Relaxed structures: Ag3In

Films of Ag3In with (001) faces were cut to different thicknesses. Each has the bulk's composition, and bare surfaces. Indices refer to the conventional cell of the ordered crystal (Pmmn). On the hexagonal axes of the simpler crystal in which Ag and In aren't told apart, (001) is of the type {10-10}. The in-plane lattice was held at the bulk's, and all atoms relaxed.

The (001) surface of Ag3In (Pmmn), 5.1 Å film, relaxed in r2SCAN (VASP):
8
Lattice="4.7708 0 0 0 5.9701 0 0 0 16.401" pbc="T T F"
In 2.385 0 6.684
Ag 2.385 2.985 6.847
Ag 0 1.499 7.032
Ag 0 4.471 7.032
Ag 2.385 1.486 9.369
Ag 2.385 4.484 9.369
Ag 0 0 9.554
In 0 2.985 9.717

The (001) surface of Ag3In (Pmmn), 5.1 Å film, relaxed in PBEsol (VASP):
8
Lattice="4.7193 0 0 0 5.8934 0 0 0 16.401" pbc="T T F"
In 2.36 0 6.686
Ag 2.36 2.947 6.83
Ag 0 1.48 7.093
Ag 0 4.414 7.093
Ag 2.36 1.467 9.308
Ag 2.36 4.426 9.308
Ag 0 0 9.571
In 0 2.947 9.715

The (001) surface of Ag3In (Pmmn), 10.2 Å film, relaxed in r2SCAN (VASP):
16
Lattice="4.7708 0 0 0 5.9701 0 0 0 21.5034" pbc="T T F"
In 2.385 0 6.538
Ag 2.385 2.985 6.631
Ag 0 1.486 7.275
Ag 0 4.484 7.275
Ag 2.385 1.496 9.097
Ag 2.385 4.474 9.097
Ag 0 0 9.817
In 0 2.985 9.873
In 2.385 0 11.631
Ag 2.385 2.985 11.687
Ag 0 1.489 12.407
Ag 0 4.481 12.407
Ag 2.385 1.499 14.228
Ag 2.385 4.471 14.228
Ag 0 0 14.872
In 0 2.985 14.965

The (001) surface of Ag3In (Pmmn), 10.2 Å film, relaxed in PBEsol (VASP):
16
Lattice="4.7193 0 0 0 5.8934 0 0 0 21.5034" pbc="T T F"
In 2.36 0 6.588
Ag 2.36 2.947 6.674
Ag 0 1.472 7.315
Ag 0 4.422 7.315
Ag 2.36 1.479 9.112
Ag 2.36 4.414 9.112
Ag 0 0 9.825
In 0 2.947 9.886
In 2.36 0 11.617
Ag 2.36 2.947 11.678
Ag 0 1.467 12.391
Ag 0 4.426 12.391
Ag 2.36 1.475 14.188
Ag 2.36 4.419 14.188
Ag 0 0 14.83
In 0 2.947 14.915

The (001) surface of Ag3In (Pmmn), 15.3 Å film, relaxed in r2SCAN (VASP):
24
Lattice="4.7708 0 0 0 5.9701 0 0 0 26.6057" pbc="T T F"
In 2.385 0 6.537
Ag 2.385 2.985 6.627
Ag 0 1.484 7.274
Ag 0 4.486 7.274
Ag 2.385 1.492 9.086
Ag 2.385 4.478 9.086
Ag 0 0 9.833
In 0 2.985 9.867
In 2.385 0 11.625
Ag 2.385 2.985 11.635
Ag 0 1.481 12.442
Ag 0 4.489 12.442
Ag 2.385 1.504 14.163
Ag 2.385 4.466 14.163
Ag 0 0 14.97
In 0 2.985 14.981
In 2.385 0 16.738
Ag 2.385 2.985 16.773
Ag 0 1.493 17.52
Ag 0 4.477 17.52
Ag 2.385 1.501 19.332
Ag 2.385 4.469 19.332
Ag 0 0 19.979
In 0 2.985 20.068

The (001) surface of Ag3In (Pmmn), 15.3 Å film, relaxed in PBEsol (VASP):
24
Lattice="4.7193 0 0 0 5.8934 0 0 0 26.6057" pbc="T T F"
In 2.36 0 6.605
Ag 2.36 2.947 6.691
Ag 0 1.47 7.338
Ag 0 4.424 7.338
Ag 2.36 1.475 9.123
Ag 2.36 4.419 9.123
Ag 0 0 9.867
In 0 2.947 9.908
In 2.36 0 11.637
Ag 2.36 2.947 11.649
Ag 0 1.462 12.453
Ag 0 4.431 12.453
Ag 2.36 1.485 14.152
Ag 2.36 4.409 14.152
Ag 0 0 14.956
In 0 2.947 14.969
In 2.36 0 16.697
Ag 2.36 2.947 16.739
Ag 0 1.472 17.483
Ag 0 4.421 17.483
Ag 2.36 1.477 19.268
Ag 2.36 4.416 19.268
Ag 0 0 19.915
In 0 2.947 20.001
